Relaxed structures: Ge2Si3

One point defect at a time was put into Ge2Si3: Si vacancy (site 1 of 6); Ge-on-Si antisite (site 4 of 6); Si vacancy (site 5 of 6). The perfect cell has 30 atoms. Its lattice was held, and the atoms relaxed.

Ge2Si3 (Imm2), relaxed in PBEsol (GPAW):
{"group": "Imm2", "cell": {"a": 3.913, "b": 3.916, "c": 27.634}, "sites": [["Ge", "2a", 0, 0, 0.1015], ["Ge", "2a", 0, 0, 0.5008], ["Ge", "2a", 0, 0, 0.9002], ["Ge", "2b", 0, 0.5, 0.3475], ["Si", "2a", 0, 0, 0.2972], ["Si", "2a", 0, 0, 0.7004], ["Si", "2b", 0, 0.5, 0.1521], ["Si", "2b", 0, 0.5, 0.5512], ["Si", "2b", 0, 0.5, 0.7489], ["Si", "2b", 0, 0.5, 0.9503]]}

A neutral Si vacancy (site 1 of 6) in Ge2Si3 (Imm2), 30-atom cell, relaxed in PBEsol (GPAW):
29
Lattice="3.913 3.9165 0 7.8261 -3.9165 0 -1.9565 -1.9582 -13.8169" pbc="T T T"
Ge 3.912 -3.919 -13.794
Ge 7.819 -3.912 -13.798
Ge 3.918 -0.01 -13.798
Si -0.002 -1.961 -12.364
Si 3.912 -1.962 -12.369
Si 7.826 -1.961 -12.369
Ge 5.869 -1.963 -10.956
Ge 1.965 -1.92 -10.937
Ge 1.945 1.913 -10.934
Si 5.827 0.026 -9.551
Si 5.912 -3.95 -9.547
Si 1.953 -0.005 -9.388
Si 7.825 -0.004 -8.305
Si 3.971 0.108 -8.058
Si -0.062 -0.125 -8.045
Si 3.916 -1.973 -6.931
Si 7.823 -1.951 -6.931
Si 1.784 -2.026 -5.89
Si 2.13 2.03 -5.891
Si 5.869 -1.959 -5.572
Ge 1.957 0.001 -4.475
Ge 9.812 -0.062 -4.285
Ge 5.838 0.062 -4.286
Ge 0.048 0.011 -2.842
Ge 3.865 -0.014 -2.842
Ge 7.825 -0.002 -2.814
Si 3.915 -1.958 -1.409
Si 7.822 -1.962 -1.409
Si 3.912 1.956 -1.42

A neutral Ge-on-Si antisite (site 4 of 6) in Ge2Si3 (Imm2), 30-atom cell, relaxed in PBEsol (GPAW):
30
Lattice="3.913 3.9165 0 7.8261 -3.9165 0 -1.9565 -1.9582 -13.8169" pbc="T T T"
Ge 3.911 -3.914 -13.799
Ge 0.002 -0.002 -13.799
Ge 3.913 0 -13.799
Si -0.004 -1.961 -12.409
Si 3.917 -1.955 -12.409
Si 7.826 -1.958 -12.414
Ge 1.957 -1.958 -11.027
Ge 5.875 -1.963 -11.019
Ge 9.777 -1.953 -11.019
Si 5.87 -3.916 -9.614
Si 1.926 0 -9.638
Si 5.9 0 -9.638
Si 7.821 -3.911 -8.28
Ge 3.913 0 -8.28
Si 7.831 -0.005 -8.28
Si 3.913 -1.988 -6.915
Si 7.826 -1.958 -6.94
Si 3.913 1.988 -6.915
Si 1.957 -1.958 -5.589
Si 5.874 -1.964 -5.597
Si 9.778 -1.952 -5.597
Ge 1.96 0.004 -4.209
Ge 5.866 -0.004 -4.209
Ge 9.783 0 -4.203
Ge 0.003 -0.001 -2.754
Ge 3.913 0 -2.754
Ge 7.823 0.001 -2.754
Si 3.911 -1.956 -1.373
Si 7.826 -1.958 -1.373
Si 3.915 1.956 -1.373

A neutral Si vacancy (site 5 of 6) in Ge2Si3 (Imm2), 30-atom cell, relaxed in PBEsol (GPAW):
29
Lattice="3.913 3.9165 0 7.8261 -3.9165 0 -1.9565 -1.9582 -13.8169" pbc="T T T"
Ge 3.913 -3.916 -13.809
Ge -0.013 -0.15 -13.623
Ge 3.926 0.15 -13.623
Si 7.859 -1.984 -12.397
Si 3.88 -1.933 -12.397
Ge 1.776 -1.97 -11.181
Ge 2.137 1.97 -11.181
Ge 5.87 -1.958 -10.994
Si 5.895 -3.957 -9.667
Si 1.957 0 -9.739
Si 5.844 0.04 -9.667
Si 0.021 0.014 -8.329
Si 3.892 -0.014 -8.329
Si 7.826 0 -8.333
Si 3.916 -1.963 -6.964
Si 7.824 -1.953 -6.964
Si 3.913 1.958 -6.974
Si 1.959 -1.962 -5.609
Si 5.87 -1.958 -5.607
Si 9.78 -1.954 -5.609
Ge 1.957 0 -4.19
Ge 5.872 -0.002 -4.194
Ge 9.78 0.002 -4.194
Ge -0.012 -0.021 -2.709
Ge 3.925 0.021 -2.709
Ge 7.826 0 -2.711
Si 7.867 -1.982 -1.316
Si 3.872 -1.935 -1.316
Si 3.913 1.958 -1.237
